Relaxed structures: Ti4Nb3

One point defect at a time was put into Ti4Nb3: Ti vacancy (site 1 of 4); Ti-on-Nb antisite (site 1 of 3); Ti-on-Nb antisite (site 2 of 3). The perfect cell has 28 atoms. Its lattice was held, and the atoms relaxed.

Ti4Nb3 (P21/m), relaxed in r2SCAN:
{"group": "P2_1/m", "cell": {"a": 7.316, "b": 4.501, "c": 8.106, "beta": 113.1}, "sites": [["Nb", "2e", 0.2016, 0.25, 0.3245], ["Nb", "2e", 0.3586, 0.75, 0.5338], ["Nb", "2e", 0.4846, 0.25, 0.7514], ["Ti", "2e", 0.0561, 0.25, 0.614], ["Ti", "2e", 0.0942, 0.75, 0.1007], ["Ti", "2e", 0.2353, 0.75, 0.8136], ["Ti", "2e", 0.3367, 0.25, 0.0387]]}

Ti4Nb3 (P21/m), relaxed in PBEsol:
{"group": "P2_1/m", "cell": {"a": 7.179, "b": 4.501, "c": 7.95, "beta": 112.7}, "sites": [["Nb", "2e", 0.2046, 0.25, 0.3223], ["Nb", "2e", 0.358, 0.75, 0.5342], ["Nb", "2e", 0.4897, 0.25, 0.7526], ["Ti", "2e", 0.0604, 0.25, 0.6081], ["Ti", "2e", 0.0896, 0.75, 0.103], ["Ti", "2e", 0.2255, 0.75, 0.8125], ["Ti", "2e", 0.3414, 0.25, 0.0389]]}

A neutral Ti vacancy (site 1 of 4) in Ti4Nb3 (P21/m), 28-atom cell, relaxed in r2SCAN:
27
Lattice="4.2012 0 7.419 -7.3153 4.5009 0.0651 -7.3153 -4.5009 0.0651" pbc="T T T"
Ti -12.098 0.937 0.33
Ti -4.783 1.313 0.265
Ti -7.06 3.376 0.771
Ti -2.279 0.884 1.418
Ti -9.595 1.366 1.483
Nb -4.554 -1.125 1.845
Nb -11.673 -1.125 2.066
Nb -6.865 -3.255 2.313
Nb -6.865 1.004 2.313
Ti -1.434 -1.125 2.942
Ti -9.027 -1.125 2.951
Nb -4.068 -3.429 3.487
Nb -4.068 1.179 3.487
Nb -6.4 -1.125 4.018
Nb -6.387 3.376 4.136
Ti -1.388 1.061 4.61
Ti -8.703 1.19 4.675
Nb -3.602 -1.125 4.893
Nb -3.632 3.376 5.153
Nb -5.972 -3.264 5.652
Nb -5.972 1.013 5.652
Ti -8.123 -1.125 5.986
Ti -1.286 -1.125 6.463
Ti -3.315 -3.144 6.833
Ti -3.315 0.893 6.833
Ti 1.508 -1.125 6.966
Ti -5.395 -1.125 7.385

A neutral Ti vacancy (site 1 of 4) in Ti4Nb3 (P21/m), 28-atom cell, relaxed in PBEsol:
27
Lattice="4.1494 0 7.3131 -7.1785 4.5014 0.0378 -7.1785 -4.5014 0.0378" pbc="T T T"
Ti -4.668 1.262 0.236
Ti -11.846 0.988 0.274
Ti -6.933 3.376 0.74
Ti -2.211 0.911 1.423
Ti -9.389 1.339 1.461
Nb -4.461 -1.125 1.788
Nb -11.474 -1.125 1.957
Nb -6.713 -3.269 2.249
Nb -6.713 1.018 2.249
Ti -8.843 -1.125 2.851
Ti -1.45 -1.125 2.914
Nb -3.988 -3.434 3.428
Nb -3.988 1.183 3.428
Nb -6.261 -1.125 3.938
Nb -6.259 3.376 4.026
Ti -1.34 1.092 4.504
Ti -8.518 1.159 4.542
Nb -3.537 -1.125 4.824
Nb -3.553 3.376 5.066
Nb -5.841 -3.297 5.522
Nb -5.841 1.047 5.522
Ti -7.967 -1.125 5.905
Ti -1.228 -1.125 6.304
Ti -3.237 -3.169 6.7
Ti -3.237 0.919 6.7
Ti 1.538 -1.125 6.926
Ti -5.282 -1.125 7.209

A neutral Ti-on-Nb antisite (site 1 of 3) in Ti4Nb3 (P21/m), 28-atom cell, relaxed in r2SCAN:
28
Lattice="4.2012 0 7.419 -7.3153 4.5009 0.0651 -7.3153 -4.5009 0.0651" pbc="T T T"
Ti -4.989 1.121 0.339
Ti -12.304 1.129 0.404
Ti -6.902 -1.125 0.839
Ti -6.947 3.376 0.8
Ti -2.334 1.137 1.407
Ti -9.65 1.114 1.472
Nb -4.276 -1.125 1.879
Nb -11.646 -1.125 1.967
Nb -6.898 -3.385 2.462
Nb -6.898 1.135 2.462
Ti -8.869 -1.125 2.935
Ti -1.606 -1.125 2.901
Nb -4.121 -3.341 3.527
Nb -4.121 1.091 3.527
Ti -6.272 -1.125 4.013
Nb -6.352 3.376 4.034
Ti -1.519 1.151 4.593
Ti -8.834 1.099 4.658
Nb -3.532 -1.125 5.056
Nb -3.557 3.376 5.092
Nb 1.189 1.123 5.61
Nb -6.127 1.127 5.675
Ti -0.825 -1.125 6.055
Ti -8.056 -1.125 6.157
Ti -3.493 -3.343 6.744
Ti -3.493 1.093 6.744
Ti 1.854 -1.125 7.129
Ti -5.432 -1.125 7.207

A neutral Ti-on-Nb antisite (site 1 of 3) in Ti4Nb3 (P21/m), 28-atom cell, relaxed in PBEsol:
28
Lattice="4.1494 0 7.3131 -7.1785 4.5014 0.0378 -7.1785 -4.5014 0.0378" pbc="T T T"
Ti -12.044 1.113 0.348
Ti -4.865 1.138 0.311
Ti -6.833 -1.125 0.836
Ti -6.834 3.376 0.774
Ti -9.397 1.098 1.422
Ti -2.219 1.153 1.384
Nb -4.229 -1.125 1.807
Nb -11.438 -1.125 1.886
Nb -6.72 -3.395 2.392
Nb -6.72 1.144 2.392
Ti -8.755 -1.125 2.946
Ti -1.611 -1.125 2.859
Nb -4.016 -3.352 3.448
Nb -4.016 1.101 3.448
Ti -6.153 -1.125 3.914
Nb -6.223 3.376 3.955
Ti -8.603 1.127 4.515
Ti -1.425 1.123 4.478
Nb -3.485 -1.125 4.969
Nb -3.505 3.376 5.005
Nb 1.218 1.121 5.526
Nb -5.961 1.129 5.564
Ti -7.967 -1.125 5.98
Ti -0.847 -1.125 5.984
Ti -3.37 -3.346 6.608
Ti -3.37 1.095 6.608
Ti 1.823 -1.125 7.032
Ti -5.343 -1.125 7.053

A neutral Ti-on-Nb antisite (site 2 of 3) in Ti4Nb3 (P21/m), 28-atom cell, relaxed in r2SCAN:
28
Lattice="4.2012 0 7.419 -7.3153 4.5009 0.0651 -7.3153 -4.5009 0.0651" pbc="T T T"
Ti -4.936 1.012 0.304
Ti -12.251 1.238 0.369
Ti -6.895 -1.125 0.762
Ti -7.191 3.376 0.978
Ti -2.193 0.948 1.395
Ti -9.508 1.302 1.46
Nb -11.729 -1.125 1.88
Ti -4.275 -1.125 1.948
Nb -6.799 -3.29 2.481
Nb -6.799 1.04 2.481
Ti -9.003 -1.125 2.809
Ti -1.653 -1.125 3.144
Nb -4.039 -3.387 3.488
Nb -4.039 1.136 3.488
Nb -6.349 3.376 3.973
Nb -6.374 -1.125 4.095
Ti -1.438 1.242 4.598
Ti -8.754 1.009 4.663
Nb -3.597 3.376 4.987
Nb -3.654 -1.125 5.076
Nb -6.074 1.108 5.648
Nb 1.241 1.142 5.582
Ti -0.888 -1.125 5.941
Ti -8.239 -1.125 6.417
Ti -3.456 -3.417 6.704
Ti -3.456 1.167 6.704
Ti 1.824 -1.125 7.018
Ti -5.485 -1.125 7.299

A neutral Ti-on-Nb antisite (site 2 of 3) in Ti4Nb3 (P21/m), 28-atom cell, relaxed in PBEsol:
28
Lattice="4.1494 0 7.3131 -7.1785 4.5014 0.0378 -7.1785 -4.5014 0.0378" pbc="T T T"
Ti -4.817 1.032 0.279
Ti -11.996 1.218 0.317
Ti -6.778 -1.125 0.749
Ti -7.054 3.376 0.908
Ti -2.129 0.971 1.372
Ti -9.307 1.279 1.41
Nb -11.517 -1.125 1.816
Ti -4.208 -1.125 1.904
Nb -6.653 -3.313 2.397
Nb -6.653 1.062 2.397
Ti -8.852 -1.125 2.765
Ti -1.625 -1.125 3.085
Nb -3.957 -3.392 3.422
Nb -3.957 1.142 3.422
Nb -6.214 3.376 3.913
Nb -6.251 -1.125 3.988
Ti -8.541 1.033 4.527
Ti -1.362 1.218 4.489
Nb -3.52 3.376 4.925
Nb -3.595 -1.125 4.981
Nb -5.915 1.107 5.543
Nb 1.263 1.144 5.505
Ti -0.91 -1.125 5.853
Ti -8.08 -1.125 6.232
Ti -3.336 -3.404 6.578
Ti -3.336 1.153 6.578
Ti 1.771 -1.125 6.926
Ti -5.377 -1.125 7.16
